Relaxed structures: ScGaAlN3

A uniaxial stress strained ScGaAlN3 along [110]. Positive strain is tensile. The atoms and the rest of the lattice relaxed, so that the only stress is the imposed one.

ScGaAlN3 (I4mm), -3% uniaxial strain along [110], relaxed in PBE (VASP):
{"group": "Fmm2", "cell": {"a": 4.224, "b": 4.384, "c": 12.879}, "sites": [["Al", "4a", 0, 0, 0.0019], ["Ga", "4a", 0, 0, 0.6614], ["N", "4a", 0, 0, 0.1589], ["N", "4a", 0, 0, 0.5045], ["N", "4a", 0, 0, 0.8404], ["Sc", "4a", 0, 0, 0.333]]}

ScGaAlN3 (I4mm), -1.5% uniaxial strain along [110], relaxed in PBE (VASP):
{"group": "Fmm2", "cell": {"a": 4.289, "b": 4.369, "c": 12.8}, "sites": [["Al", "4a", 0, 0, 0.002], ["Ga", "4a", 0, 0, 0.662], ["N", "4a", 0, 0, 0.1587], ["N", "4a", 0, 0, 0.5045], ["N", "4a", 0, 0, 0.8398], ["Sc", "4a", 0, 0, 0.333]]}

ScGaAlN3 (I4mm), +1.5% uniaxial strain along [110], relaxed in PBE (VASP):
{"group": "Fmm2", "cell": {"a": 4.342, "b": 4.42, "c": 12.662}, "sites": [["Al", "4a", 0, 0, 0.9981], ["Ga", "4a", 0, 0, 0.337], ["N", "4a", 0, 0, 0.1609], ["N", "4a", 0, 0, 0.4954], ["N", "4a", 0, 0, 0.8415], ["Sc", "4a", 0, 0, 0.6671]]}

ScGaAlN3 (I4mm), +3% uniaxial strain along [110], relaxed in PBE (VASP):
{"group": "Fmm2", "cell": {"a": 4.33, "b": 4.485, "c": 12.601}, "sites": [["Al", "4a", 0, 0, 0.9982], ["Ga", "4a", 0, 0, 0.3367], ["N", "4a", 0, 0, 0.1611], ["N", "4a", 0, 0, 0.4953], ["N", "4a", 0, 0, 0.8416], ["Sc", "4a", 0, 0, 0.6671]]}

ScGaAlN3 (I4mm), +3% uniaxial strain along [110], other dimensions held, relaxed in PBE (VASP):
{"group": "Fmm2", "cell": {"a": 4.354, "b": 4.485, "c": 12.728}, "sites": [["Al", "4a", 0, 0, 0.998], ["Ga", "4a", 0, 0, 0.3374], ["N", "4a", 0, 0, 0.1607], ["N", "4a", 0, 0, 0.4953], ["N", "4a", 0, 0, 0.8416], ["Sc", "4a", 0, 0, 0.667]]}
